Relaxed structures: Pd2CuSn

Hydrostatic pressure was applied to Pd2CuSn. The atoms and the lattice relaxed at each pressure.

Pd2CuSn (P4/mmm), relaxed in rev-vdW-DF2 (VASP):
{"group": "P4/mmm", "cell": {"a": 4.019, "c": 3.832}, "sites": [["Cu", "1c", 0.5, 0.5, 0], ["Pd", "2e", 0, 0.5, 0.5], ["Sn", "1a", 0, 0, 0]]}

Pd2CuSn (P4/mmm), relaxed in vdW-DF3-opt1 (Quantum ESPRESSO):
{"group": "P4/mmm", "cell": {"a": 3.996, "c": 3.824}, "sites": [["Cu", "1c", 0.5, 0.5, 0], ["Pd", "2e", 0, 0.5, 0.5], ["Sn", "1a", 0, 0, 0]]}

Pd2CuSn (P4/mmm), relaxed in optB88-vdW (CP2K):
{"group": "P4/mmm", "cell": {"a": 4.083, "c": 3.92}, "sites": [["Cu", "1c", 0.5, 0.5, 0], ["Pd", "2e", 0, 0.5, 0.5], ["Sn", "1a", 0, 0, 0]]}

Pd2CuSn (P4/mmm), at 2 GPa, relaxed in r2SCAN (our DFT code):
{"group": "P4/mmm", "cell": {"a": 3.993, "c": 3.802}, "sites": [["Cu", "1c", 0.5, 0.5, 0], ["Pd", "2e", 0, 0.5, 0.5], ["Sn", "1a", 0, 0, 0]]}

Pd2CuSn (P4/mmm), at 2 GPa, relaxed in PBEsol (our DFT code):
{"group": "P4/mmm", "cell": {"a": 3.96, "c": 3.797}, "sites": [["Cu", "1c", 0.5, 0.5, 0], ["Pd", "2e", 0, 0.5, 0.5], ["Sn", "1a", 0, 0, 0]]}

Pd2CuSn (P4/mmm), at 2 GPa, relaxed in HSE06 (our DFT code):
{"group": "P4/mmm", "cell": {"a": 4.026, "c": 3.763}, "sites": [["Cu", "1c", 0.5, 0.5, 0], ["Pd", "2e", 0, 0.5, 0.5], ["Sn", "1a", 0, 0, 0]]}

Pd2CuSn (P4/mmm), at 2 GPa, relaxed in optB88-vdW (CP2K):
{"group": "P4/mmm", "cell": {"a": 4.06, "c": 3.902}, "sites": [["Cu", "1c", 0.5, 0.5, 0], ["Pd", "2e", 0, 0.5, 0.5], ["Sn", "1a", 0, 0, 0]]}

Pd2CuSn (P4/mmm), at 4 GPa, relaxed in r2SCAN (our DFT code):
{"group": "P4/mmm", "cell": {"a": 3.977, "c": 3.789}, "sites": [["Cu", "1c", 0.5, 0.5, 0], ["Pd", "2e", 0, 0.5, 0.5], ["Sn", "1a", 0, 0, 0]]}

Pd2CuSn (P4/mmm), at 4 GPa, relaxed in PBEsol (our DFT code):
{"group": "P4/mmm", "cell": {"a": 3.945, "c": 3.785}, "sites": [["Cu", "1c", 0.5, 0.5, 0], ["Pd", "2e", 0, 0.5, 0.5], ["Sn", "1a", 0, 0, 0]]}

Pd2CuSn (P4/mmm), at 4 GPa, relaxed in HSE06 (our DFT code):
{"group": "P4/mmm", "cell": {"a": 4.005, "c": 3.755}, "sites": [["Cu", "1c", 0.5, 0.5, 0], ["Pd", "2e", 0, 0.5, 0.5], ["Sn", "1a", 0, 0, 0]]}

Pd2CuSn (P4/mmm), at 4 GPa, relaxed in optB88-vdW (CP2K):
{"group": "P4/mmm", "cell": {"a": 4.04, "c": 3.886}, "sites": [["Cu", "1c", 0.5, 0.5, 0], ["Pd", "2e", 0, 0.5, 0.5], ["Sn", "1a", 0, 0, 0]]}

Pd2CuSn (P4/mmm), at 6 GPa, relaxed in r2SCAN (our DFT code):
{"group": "P4/mmm", "cell": {"a": 3.962, "c": 3.777}, "sites": [["Cu", "1c", 0.5, 0.5, 0], ["Pd", "2e", 0, 0.5, 0.5], ["Sn", "1a", 0, 0, 0]]}

Pd2CuSn (P4/mmm), at 6 GPa, relaxed in PBEsol (our DFT code):
{"group": "P4/mmm", "cell": {"a": 3.931, "c": 3.773}, "sites": [["Cu", "1c", 0.5, 0.5, 0], ["Pd", "2e", 0, 0.5, 0.5], ["Sn", "1a", 0, 0, 0]]}

Pd2CuSn (P4/mmm), at 6 GPa, relaxed in rev-vdW-DF2 (VASP):
{"group": "P4/mmm", "cell": {"a": 3.968, "c": 3.791}, "sites": [["Cu", "1c", 0.5, 0.5, 0], ["Pd", "2e", 0, 0.5, 0.5], ["Sn", "1a", 0, 0, 0]]}

Pd2CuSn (P4/mmm), at 6 GPa, relaxed in vdW-DF3-opt1 (Quantum ESPRESSO):
{"group": "P4/mmm", "cell": {"a": 3.949, "c": 3.786}, "sites": [["Cu", "1c", 0.5, 0.5, 0], ["Pd", "2e", 0, 0.5, 0.5], ["Sn", "1a", 0, 0, 0]]}

Pd2CuSn (P4/mmm), at 6 GPa, relaxed in HSE06 (our DFT code):
{"group": "P4/mmm", "cell": {"a": 3.985, "c": 3.748}, "sites": [["Cu", "1c", 0.5, 0.5, 0], ["Pd", "2e", 0, 0.5, 0.5], ["Sn", "1a", 0, 0, 0]]}

Pd2CuSn (P4/mmm), at 6 GPa, relaxed in optB88-vdW (CP2K):
{"group": "P4/mmm", "cell": {"a": 4.025, "c": 3.863}, "sites": [["Cu", "1c", 0.5, 0.5, 0], ["Pd", "2e", 0, 0.5, 0.5], ["Sn", "1a", 0, 0, 0]]}
